Crystal record: NbW3Co2Ni2Ge4 (Pm)

This crystal was built from NbNiGe (Pnma) by replacing 75% of the Nb by W in an ordered pattern, then replacing 50% of the Ni by Co in an ordered pattern.

How was it computed?
Structure relaxed by r2SCAN in our DFT code. Relaxed separately: the hybrid HSE06 (our DFT code) and PBEsol (our DFT code).

Computing times, on virtual CPUs of a shared AMD EPYC server
Method | k-points | One run
r2SCAN (our DFT code) | 5×9×5 | 3.9 min on 1 CPU
r2SCAN (VASP) | 5×9×5 | not given
PBEsol (our DFT code) | 5×9×5 | 2.5 min on 1 CPU
rMS-RPBEl (VASP) | 5×9×5 | not given
r2SCAN+rVV10 (our DFT code) | 5×9×5 | 2.4 min on 1 CPU
HSE06 (our DFT code) | 5×9×5 | 3.8 min on 12 CPUs
One run is the wall time to compute the 12-atom cell from scratch, at fixed geometry with those k-points, plus any analysis of its bands, orbitals and charges, which differs between methods.

The properties listed below are for a state with no moment on Co or Ni. HSE06 tends to make a metal's bands too wide and its moments too large, so a GGA is often nearer to measurement. The density of states is a broadened average over interpolated bands, and can be 20% or more from the value at the Fermi level itself.

Where are the atoms?
data_NbW3Co2Ni2Ge4
_symmetry_space_group_name_H-M 'Pm'
_symmetry_Int_Tables_number 6
_cell_length_a 6.218
_cell_length_b 3.627
_cell_length_c 7.174
_cell_angle_alpha 90
_cell_angle_beta 91.04
_cell_angle_gamma 90
loop_
_atom_site_label
_atom_site_fract_x
_atom_site_fract_y
_atom_site_fract_z
Co1 0.6578 0 0.0658
Ni1 0.3458 0.5 0.93
Ni2 0.8355 0.5 0.5709
Co2 0.1629 0 0.4301
Ge1 0.7863 0 0.3743
Ge2 0.2072 0.5 0.626
Ge3 0.7138 0.5 0.8738
Ge4 0.2921 0 0.1247
W1 0.5196 0 0.6546
W2 0.4749 0.5 0.3476
Nb1 0.9819 0.5 0.1658
W3 0.0222 0 0.8364

What is known of its stability?
At 0 K, the machine-learned potential SevenNet-0 finds no imaginary vibration in a supercell of 48 atoms. Its r2SCAN energy of mixing from NbW3Ni4Ge4 and NbW3Co4Ge4 in the Pm structure is +11 meV/atom.

What does the calculation predict?
Property | r2SCAN | HSE06 | PBEsol
Formation energy (eV/atom) | −0.083 | −0.045 | −0.203
Volume per atom (Å³) | 13.48 | 13.37 | 13.33
Density of states within 0.4 eV of E_F (states/eV per atom) | 0.60 | 0.40 | 0.64

It has no band gap in r2SCAN, and the states at the Fermi level are mainly W d and Co d. It has none in HSE06 either.